Relaxed structures: HfNbC2

In HfNbC2, every C atom was replaced by B or Si. Each began in the structure of HfNbC2, and the atoms and the lattice relaxed within its symmetry.

HfNbC2 (R-3m), relaxed in PBE (VASP):
{"group": "R-3m", "cell": {"a": 3.227, "c": 15.871}, "sites": [["C", "6c", 0, 0, 0.2482], ["Hf", "3a", 0, 0, 0], ["Nb", "3b", 0, 0, 0.5]]}

HfNbB2 (R-3m), relaxed in PBE (VASP):
{"group": "R-3m", "cell": {"a": 3.33, "c": 16.447}, "sites": [["B", "6c", 0, 0, 0.2458], ["Hf", "3a", 0, 0, 0], ["Nb", "3b", 0, 0, 0.5]]}

HfNbB2 (R-3m), relaxed in r2SCAN (our DFT code):
{"group": "R-3m", "cell": {"a": 3.323, "c": 16.391}, "sites": [["B", "6c", 0, 0, 0.2458], ["Hf", "3a", 0, 0, 0], ["Nb", "3b", 0, 0, 0.5]]}

HfNbSi2 (R-3m), relaxed in PBEsol (our DFT code):
{"group": "R-3m", "cell": {"a": 3.64, "c": 18.297}, "sites": [["Hf", "3a", 0, 0, 0], ["Nb", "3b", 0, 0, 0.5], ["Si", "6c", 0, 0, 0.2466]]}

HfNbSi2 (R-3m), relaxed in PBE (VASP):
{"group": "R-3m", "cell": {"a": 3.681, "c": 18.491}, "sites": [["Hf", "3a", 0, 0, 0], ["Nb", "3b", 0, 0, 0.5], ["Si", "6c", 0, 0, 0.2466]]}

HfNbB2 (R-3m), held on the lattice of HfNbC2, relaxed in PBEsol (our DFT code):
{"group": "R-3m", "cell": {"a": 3.195, "c": 15.704}, "sites": [["B", "6c", 0, 0, 0.2463], ["Hf", "3a", 0, 0, 0], ["Nb", "3b", 0, 0, 0.5]]}

HfNbB2 (R-3m), held on the lattice of HfNbC2, relaxed in PBE (VASP):
{"group": "R-3m", "cell": {"a": 3.227, "c": 15.871}, "sites": [["B", "6c", 0, 0, 0.2462], ["Hf", "3a", 0, 0, 0], ["Nb", "3b", 0, 0, 0.5]]}

HfNbB2 (R-3m), held on the lattice of HfNbC2, relaxed in r2SCAN (our DFT code):
{"group": "R-3m", "cell": {"a": 3.217, "c": 15.814}, "sites": [["B", "6c", 0, 0, 0.2463], ["Hf", "3a", 0, 0, 0], ["Nb", "3b", 0, 0, 0.5]]}
